Relaxed structures: RuPtO4

Films of RuPtO4 with (100) faces were cut to different thicknesses. Each has the bulk's composition, and bare surfaces. Indices refer to the conventional cell of the ordered crystal (Cmmm). On the tetragonal axes of the simpler crystal in which Ru and Pt aren't told apart, (100) is of the type {110}. The in-plane lattice was held at the bulk's, and all atoms relaxed.

RuPtO4 (Cmmm), spin-polarized, relaxed in PBE (VASP):
{"group": "Cmmm", "cell": {"a": 6.445, "b": 6.45, "c": 3.168}, "sites": [["O", "4g", 0.197, 0.5, 0], ["O", "4j", 0, 0.1881, 0.5], ["Pt", "2c", 0, 0.5, 0.5], ["Ru", "2a", 0, 0, 0]]}

The (100) surface of RuPtO4 (Cmmm), 6.4 Å film, spin-polarized, relaxed in PBE (VASP):
12
Lattice="6.4498 0 0 0 3.1676 0 0 0 18.7619" pbc="T T F"
O 0 0 6.469
Pt 0 1.584 7.702
O 2.025 1.584 7.682
O 4.424 1.584 7.682
Ru 3.225 0 7.886
O 0 0 8.999
O 3.225 0 9.763
Ru 0 0 10.876
O 1.199 1.584 11.08
Pt 3.225 1.584 11.06
O 5.25 1.584 11.08
O 3.225 0 12.293

The (100) surface of RuPtO4 (Cmmm), 9.7 Å film, spin-polarized, relaxed in PBE (VASP):
18
Lattice="6.4498 0 0 0 3.1676 0 0 0 21.9844" pbc="T T F"
O 0 0 6.511
Pt 0 1.584 7.741
O 2.025 1.584 7.657
O 4.425 1.584 7.657
Ru 3.225 0 7.817
O 0 0 9.041
O 3.225 0 9.684
Ru 0 0 10.992
O 1.215 1.584 10.992
Pt 3.225 1.584 10.992
O 5.235 1.584 10.992
O 3.225 0 12.3
O 0 0 12.943
Ru 3.225 0 14.167
Pt 0 1.584 14.244
O 2.025 1.584 14.327
O 4.425 1.584 14.327
O 0 0 15.473

The (100) surface of RuPtO4 (Cmmm), 12.9 Å film, spin-polarized, relaxed in PBE (VASP):
24
Lattice="6.4498 0 0 0 3.1676 0 0 0 25.2068" pbc="T T F"
O 0 0 6.492
O 2.026 1.584 7.647
O 4.424 1.584 7.647
Pt 0 1.584 7.718
Ru 3.225 0 7.849
O 0 0 9.009
O 3.225 0 9.724
Ru 0 0 10.951
O 1.216 1.584 10.977
Pt 3.225 1.584 11.028
O 5.234 1.584 10.977
O 3.225 0 12.311
O 0 0 12.896
Pt 0 1.584 14.179
O 2.009 1.584 14.23
O 4.441 1.584 14.23
Ru 3.225 0 14.256
O 0 0 15.482
O 3.225 0 16.198
Ru 0 0 17.358
Pt 3.225 1.584 17.489
O 1.199 1.584 17.56
O 5.251 1.584 17.56
O 3.225 0 18.715
